Relaxed structures: SrRuGe3

Films of SrRuGe3 with (100) faces were cut to different thicknesses. Each has the bulk's composition, and bare surfaces. Indices refer to the conventional cell of the ordered crystal (I4mm). The in-plane lattice was held at the bulk's, and all atoms relaxed.

The (100) surface of SrRuGe3 (I4mm), 6.6 Å film, relaxed in r2SCAN:
15
Lattice="4.4765 0 0 0 10.1307 0 0 0 17.4322" pbc="T T F"
Ge 0 7.641 6.394
Ge 0 2.456 6.501
Sr 2.238 5.005 6.504
Ru 2.238 8.611 6.538
Ge 2.238 0.913 6.574
Ge 2.238 2.405 8.716
Ru 0 3.524 8.716
Ge 0 5.953 8.716
Ge 2.238 7.66 8.716
Sr 0 10.067 8.716
Ge 2.238 0.913 10.859
Ge 0 2.456 10.931
Sr 2.238 5.005 10.929
Ru 2.238 8.611 10.894
Ge 0 7.641 11.038

The (100) surface of SrRuGe3 (I4mm), 6.6 Å film, relaxed in PBEsol:
15
Lattice="4.4348 0 0 0 10.098 0 0 0 17.4322" pbc="T T F"
Ge 0 7.607 6.426
Ge 0 2.444 6.523
Sr 2.217 4.992 6.548
Ru 2.217 8.582 6.539
Ge 2.217 0.898 6.577
Ge 2.217 2.401 8.716
Ru 0 3.531 8.716
Ge 0 5.955 8.716
Ge 2.217 7.635 8.716
Sr 0 10.037 8.716
Ge 2.217 0.898 10.855
Ge 0 2.444 10.909
Sr 2.217 4.992 10.884
Ru 2.217 8.582 10.893
Ge 0 7.607 11.006

The (100) surface of SrRuGe3 (I4mm), 6.6 Å film, relaxed in r2SCAN+SOC:
15
Lattice="4.4779 0 0 0 10.129 0 0 0 17.4322" pbc="T T F"
Ge 0 7.64 6.396
Ge 0 2.456 6.501
Sr 2.239 5.005 6.505
Ru 2.239 8.609 6.537
Ge 2.239 0.913 6.573
Ge 2.239 2.406 8.716
Ru 0 3.523 8.716
Ge 0 5.953 8.716
Ge 2.239 7.656 8.716
Sr 0 10.065 8.716
Ge 2.239 0.913 10.859
Ge 0 2.456 10.931
Sr 2.239 5.005 10.927
Ru 2.239 8.609 10.895
Ge 0 7.64 11.037

The (100) surface of SrRuGe3 (I4mm), 8.9 Å film, relaxed in r2SCAN:
20
Lattice="4.4765 0 0 0 10.1307 0 0 0 19.6483" pbc="T T F"
Ge 0 2.371 6.449
Sr 2.238 5.059 6.516
Ge 0 7.675 6.511
Ge 2.238 0.871 6.612
Ru 2.238 8.6 6.624
Ru 0 3.531 8.594
Ge 2.238 2.515 8.711
Ge 0 5.95 8.671
Ge 2.238 7.593 8.801
Sr 0 10.097 8.801
Ge 0 2.527 10.847
Sr 2.238 5.032 10.847
Ge 0 7.58 10.937
Ge 2.238 0.885 10.977
Ru 2.238 8.596 11.054
Ru 0 3.535 13.024
Ge 0 5.937 13.036
Ge 2.238 2.609 13.137
Sr 0 10.124 13.132
Ge 2.238 7.436 13.199

The (100) surface of SrRuGe3 (I4mm), 8.9 Å film, relaxed in PBEsol:
20
Lattice="4.4348 0 0 0 10.098 0 0 0 19.6483" pbc="T T F"
Ge 0 2.352 6.474
Ge 0 7.643 6.547
Ge 2.217 0.855 6.602
Sr 2.217 5.054 6.585
Ru 2.217 8.564 6.636
Ru 0 3.536 8.596
Ge 2.217 2.494 8.715
Ge 0 5.945 8.718
Ge 2.217 7.581 8.819
Sr 0 10.064 8.793
Ge 0 2.532 10.829
Ge 2.217 0.896 10.93
Sr 2.217 5.015 10.855
Ge 0 7.543 10.933
Ru 2.217 8.585 11.052
Ru 0 3.515 13.013
Ge 0 5.904 13.046
Sr 0 0.005 13.064
Ge 2.217 2.595 13.102
Ge 2.217 7.401 13.174

The (100) surface of SrRuGe3 (I4mm), 8.9 Å film, relaxed in r2SCAN+SOC:
20
Lattice="4.4779 0 0 0 10.129 0 0 0 19.6483" pbc="T T F"
Ge 0 2.372 6.448
Sr 2.239 5.057 6.518
Ge 0 7.673 6.511
Ge 2.239 0.872 6.611
Ru 2.239 8.599 6.623
Ru 0 3.53 8.595
Ge 2.239 2.515 8.709
Ge 0 5.948 8.671
Ge 2.239 7.591 8.8
Sr 0 10.097 8.8
Ge 0 2.527 10.849
Sr 2.239 5.032 10.849
Ge 0 7.579 10.939
Ge 2.239 0.884 10.977
Ru 2.239 8.595 11.053
Ru 0 3.534 13.025
Ge 0 5.936 13.037
Ge 2.239 2.608 13.138
Sr 0 10.122 13.131
Ge 2.239 7.437 13.2

The (100) surface of SrRuGe3 (I4mm), 11.1 Å film, relaxed in r2SCAN:
25
Lattice="4.4765 0 0 0 10.1307 0 0 0 21.8645" pbc="T T F"
Ge 0 7.66 6.392
Ge 0 2.445 6.49
Sr 2.238 5.026 6.492
Ge 2.238 0.916 6.632
Ru 2.238 8.631 6.555
Ru 0 3.526 8.685
Ge 0 5.927 8.662
Ge 2.238 7.573 8.695
Ge 2.238 2.494 8.764
Sr 0 10.088 8.757
Ge 2.238 0.827 10.932
Ge 0 2.484 10.932
Sr 2.238 5.085 10.932
Ge 0 7.576 10.932
Ru 2.238 8.578 10.932
Ge 2.238 2.494 13.101
Sr 0 10.088 13.108
Ru 0 3.526 13.179
Ge 0 5.927 13.203
Ge 2.238 7.573 13.17
Ge 2.238 0.916 15.232
Ru 2.238 8.631 15.309
Ge 0 2.445 15.375
Sr 2.238 5.026 15.373
Ge 0 7.66 15.473

The (100) surface of SrRuGe3 (I4mm), 11.1 Å film, relaxed in PBEsol:
25
Lattice="4.4348 0 0 0 10.098 0 0 0 21.8645" pbc="T T F"
Ge 0 7.626 6.442
Ge 0 2.422 6.528
Ge 2.217 0.901 6.641
Sr 2.217 5.011 6.561
Ru 2.217 8.598 6.577
Ru 0 3.528 8.7
Ge 0 5.924 8.699
Ge 2.217 7.551 8.717
Ge 2.217 2.481 8.779
Sr 0 10.057 8.774
Ge 2.217 0.838 10.932
Ge 0 2.483 10.932
Sr 2.217 5.069 10.932
Ge 0 7.543 10.932
Ru 2.217 8.563 10.932
Ge 2.217 2.481 13.085
Ge 2.217 7.551 13.147
Sr 0 10.057 13.09
Ru 0 3.528 13.164
Ge 0 5.924 13.166
Ge 2.217 0.901 15.224
Ge 0 2.422 15.336
Sr 2.217 5.011 15.304
Ru 2.217 8.598 15.287
Ge 0 7.626 15.423

The (100) surface of SrRuGe3 (I4mm), 11.1 Å film, relaxed in r2SCAN+SOC:
25
Lattice="4.4779 0 0 0 10.129 0 0 0 21.8645" pbc="T T F"
Ge 0 7.659 6.391
Ge 0 2.444 6.49
Sr 2.239 5.025 6.494
Ge 2.239 0.917 6.628
Ru 2.239 8.63 6.554
Ru 0 3.526 8.687
Ge 0 5.926 8.662
Ge 2.239 7.573 8.694
Ge 2.239 2.492 8.763
Sr 0 10.086 8.755
Ge 2.239 0.826 10.932
Ge 0 2.483 10.932
Sr 2.239 5.085 10.932
Ge 0 7.574 10.932
Ru 2.239 8.575 10.932
Ge 2.239 2.492 13.101
Sr 0 10.086 13.109
Ru 0 3.526 13.178
Ge 0 5.926 13.202
Ge 2.239 7.573 13.17
Ge 2.239 0.917 15.237
Ru 2.239 8.63 15.31
Ge 0 2.444 15.374
Sr 2.239 5.025 15.371
Ge 0 7.659 15.474

The (100) surface of SrRuGe3 (I4mm), 13.3 Å film, relaxed in r2SCAN:
30
Lattice="4.4765 0 0 0 10.1307 0 0 0 24.0806" pbc="T T F"
Ge 0 7.676 6.406
Ge 0 2.439 6.488
Sr 2.238 5.057 6.506
Ge 2.238 0.909 6.639
Ru 2.238 8.631 6.568
Ge 2.238 2.504 8.746
Ru 0 3.544 8.659
Ge 0 5.96 8.679
Ge 2.238 7.603 8.733
Sr 0 10.07 8.761
Ge 2.238 0.805 10.922
Ge 0 2.454 10.856
Sr 2.238 5.076 10.921
Ge 0 7.569 10.972
Ru 2.238 8.563 10.994
Ge 2.238 2.504 13.108
Ru 0 3.498 13.087
Sr 0 0.011 13.159
Ge 0 5.87 13.159
Ge 2.238 7.519 13.224
Ge 0 2.538 15.348
Sr 2.238 5.005 15.32
Ge 0 7.569 15.334
Ge 2.238 0.894 15.402
Ru 2.238 8.609 15.421
Ge 0 5.974 17.442
Ru 0 3.566 17.513
Ge 2.238 7.504 17.592
Sr 0 10.123 17.575
Ge 2.238 2.61 17.675

The (100) surface of SrRuGe3 (I4mm), 13.3 Å film, relaxed in PBEsol:
30
Lattice="4.4348 0 0 0 10.098 0 0 0 24.0806" pbc="T T F"
Ge 0 2.415 6.533
Ge 0 7.647 6.471
Sr 2.217 5.041 6.588
Ru 2.217 8.591 6.601
Ge 2.217 0.887 6.652
Ru 0 3.543 8.684
Ge 0 5.95 8.731
Ge 2.217 2.488 8.765
Ge 2.217 7.577 8.767
Sr 0 10.041 8.785
Ge 2.217 0.82 10.922
Ge 0 2.449 10.868
Sr 2.217 5.062 10.942
Ge 0 7.543 10.985
Ru 2.217 8.551 11.002
Sr 0 0.013 13.139
Ge 2.217 2.494 13.096
Ru 0 3.502 13.078
Ge 0 5.869 13.159
Ge 2.217 7.498 13.212
Ge 2.217 0.901 15.349
Ge 0 2.528 15.314
Sr 2.217 4.992 15.295
Ge 0 7.537 15.315
Ru 2.217 8.592 15.397
Ge 0 5.936 17.429
Ru 0 3.542 17.48
Ge 2.217 7.464 17.548
Sr 0 10.09 17.492
Ge 2.217 2.598 17.609

The (100) surface of SrRuGe3 (I4mm), 13.3 Å film, relaxed in r2SCAN+SOC:
30
Lattice="4.4779 0 0 0 10.129 0 0 0 24.0806" pbc="T T F"
Ge 0 7.675 6.412
Ge 0 2.439 6.488
Sr 2.239 5.054 6.506
Ge 2.239 0.909 6.638
Ru 2.239 8.629 6.57
Ge 2.239 2.503 8.746
Ru 0 3.542 8.659
Ge 0 5.957 8.676
Ge 2.239 7.601 8.734
Sr 0 10.07 8.762
Ge 2.239 0.806 10.924
Ge 0 2.454 10.857
Sr 2.239 5.076 10.92
Ge 0 7.571 10.974
Ru 2.239 8.563 10.993
Ge 2.239 2.506 13.107
Ru 0 3.498 13.087
Sr 0 0.012 13.16
Ge 0 5.871 13.157
Ge 2.239 7.519 13.223
Ge 0 2.536 15.347
Sr 2.239 5.005 15.319
Ge 0 7.567 15.335
Ge 2.239 0.892 15.404
Ru 2.239 8.607 15.422
Ge 0 5.973 17.443
Ru 0 3.564 17.511
Ge 2.239 7.503 17.593
Sr 0 10.119 17.574
Ge 2.239 2.61 17.669
